CsZn2BO3Cl2 (R32)

The starting structure is a calculated one from the Open Quantum Materials Database.

PBEsol: plane-wave DFT (Quantum ESPRESSO), gave the structure
HSE06: hybrid DFT (Quantum ESPRESSO), at the PBEsol geometry
SevenNet-l3i5: machine-learned potential, relaxed for itself
r2SCAN: meta-GGA DFT (VASP), relaxed for itself

Computing times, on virtual CPUs of a shared Intel Xeon server
Method | k-points | One run
PBEsol (Quantum ESPRESSO) | 6×6×6 | 2.4 min on 4 CPUs
r2SCAN (VASP) | 6×6×6 | not given
HSE06 (Quantum ESPRESSO) | 3×3×3 | 15 min on 16 CPUs
r2SCANh (VASP) | 3×3×3 | not given
SevenNet-l3i5 | n/a | under 1 s on 1 CPU
One run is the wall time to compute the 9-atom cell from scratch, at fixed geometry with those k-points, plus any analysis of its bands, orbitals and charges, which differs between methods. Semilocal runs correct the energies, forces and stresses of r2SCANh (VASP) for a coarse k-mesh, and a single run's time leaves them out.

The crystal is trigonal (R32). Its primitive cell in extended XYZ format, in Å:
9
Lattice="4.9969 0 0 -2.4984 -4.3274 0 0 2.8849 -9.3896" pbc="T T T"
B 2.498 1.442 -4.695
O 3.878 1.442 -4.695
O -0.69 -1.69 -4.695
O 1.808 0.247 -4.695
Cl 2.498 -1.442 -1.755
Cl 0 0 -7.635
Zn 2.498 -1.442 -4.002
Zn 0 0 -5.387
Cs 0 0 0

Cs has 6 Cl at 3.38 Å; Zn has 1 Cl at 2.25 and 3 O at 1.95 Å; B has 3 O at 1.38 Å.

At 0 K, PBEsol finds no imaginary vibration at the zone centre.

Property | Method and value
Band gap (eV) | PBEsol gives 3.89, HSE06 gives 5.58, r2SCAN gives 4.39
Formation energy (eV/atom) | PBEsol gives −1.885, SevenNet-l3i5 gives −1.874, r2SCAN gives −2.058
Volume per atom (Å³) | PBEsol gives 22.56, SevenNet-l3i5 gives 24.27, r2SCAN gives 23.13
Bulk modulus (GPa) | PBEsol gives 36, SevenNet-l3i5 gives 23
Shear modulus (GPa) | PBEsol gives 14, SevenNet-l3i5 gives 11
Debye temperature from elasticity (K) | PBEsol gives 242, SevenNet-l3i5 gives 221

In PBEsol the gap is indirect; the valence edge is mainly O p. mBEEF in the program VASP has no result, as its relaxation didn't settle in 14 steps.